Computed properties of NaLaTiO4 (I4mm)

NaLaTiO4 was built from KLaTiO4 (I4mm; itself made from Sr2TiO4 by substitution) by replacing K by Na.

How was it computed?
We optimised the atoms and lattice with plane-wave PBEsol in VASP, keeping the symmetry. We then ran r2SCAN+rVV10 (VASP) on the result. For comparison we relaxed it with the machine-learned potential SevenNet-l3i5.

Computing times, on virtual CPUs of a shared server
Method | k-points | One run
PBEsol (VASP) | 6×6×6 | 74 s on 1 CPU
r2SCAN+rVV10 (VASP) | 6×6×6 | 4.8 min on 1 CPU
SevenNet-l3i5 | n/a | under 1 s on 1 CPU
One run is the wall time to compute the 7-atom cell from scratch, at fixed geometry with those k-points, plus any analysis of its bands, orbitals and charges, which differs between methods.

A machine-learned potential finds that this structure, once disturbed, distorts and gains at least 8 meV per atom.

What does the calculation predict?
Property | Method and value
Band gap (eV) | PBEsol gives 2.19, r2SCAN+rVV10 gives 2.68
Formation energy (eV/atom) | PBEsol gives −3.054, SevenNet-l3i5 gives −2.959
Volume per atom (Å³) | PBEsol gives 12.72, SevenNet-l3i5 gives 13.15
Bulk modulus (GPa) | SevenNet-l3i5 gives 135

In PBEsol the gap is direct; the valence edge is mainly O p; the conduction edge is mainly Ti d.

What is known of its stability?
At 0 K, SevenNet-l3i5 finds it unstable, with imaginary vibration in a supercell of 56 atoms (down to 103i cm⁻¹).

Where are the atoms?
The crystal is tetragonal, I4mm (No. 107), with a = 3.783 Å, c = 12.448 Å. Its sites are O 2a (0, 0, 0.1623), 2a (0, 0, 0.8338), 4b (0, 1/2, 0.4917); Na 2a (0, 0, 0.6504); Ti 2a (0, 0, 0.0167); La 2a (0, 0, 0.3535). Ti has 6 O at 1.81 to 2.28 Å.